Computed properties of Ta4VB6 (Cmmm)

The starting structure is a calculated one from the Open Quantum Materials Database.

VASP relaxed the cell in r2SCAN, with PBE PAW potentials (B, V_sv, Ta_pv), a 520 eV cutoff, Gaussian smearing of 0.1 eV. A copy was also relaxed with the machine-learned potential PET-MAD-S 1.6 and SOGGA11 (VASP).

Computing times, on virtual CPUs of a shared Intel Xeon server
Method | k-points | One run
r2SCAN (VASP) | 10×10×3 | not given
r2SCAN (GPAW) | 10×10×3 | 12 min on 8 CPUs
SOGGA11 (VASP) | 10×10×3 | not given
LAK (VASP) | 10×10×3 | not given
PET-MAD-S 1.6 | n/a | under 1 s on 1 CPU
One run is the wall time to compute the 11-atom cell from scratch, at fixed geometry with those k-points, plus any analysis of its bands, orbitals and charges, which differs between methods.

SOGGA11 is a GGA of the Minnesota family, which keeps the gradient expansion to second order and was otherwise fitted to molecules. The density of states is a broadened average over interpolated bands, and can be 20% or more from the value at the Fermi level itself.

The crystal is orthorhombic (Cmmm). Its primitive cell in POSCAR format:
Ta4VB6
1.0
3.1135 0 0
0 0 3.255
1.5568 -11.2474 0
B V Ta
6 1 4
Direct
0.2733 0 0.4533
0.7267 0 0.5467
0.0792 0.5 0.8415
0.9208 0.5 0.1585
0.4621 0.5 0.0758
0.5379 0.5 0.9242
0 0 0
0.3876 0 0.2249
0.6124 0 0.7751
0.1934 0.5 0.6131
0.8066 0.5 0.3869

Method | Formation energy (eV/atom) | Volume per atom (Å³) | Bulk modulus (GPa) | Density of states within 0.4 eV of E_F (states/eV per atom)
r2SCAN | −0.808 | 10.36 | n/a | 0.29
PET-MAD-S 1.6 | −0.837 | 10.32 | 247 | n/a
SOGGA11 | −0.716 | 10.71 | n/a | 0.34

It has no band gap in r2SCAN, and the states at the Fermi level are mainly Ta d and V d.

At 0 K, PET-MAD-S 1.6 finds no imaginary vibration in a supercell of 44 atoms.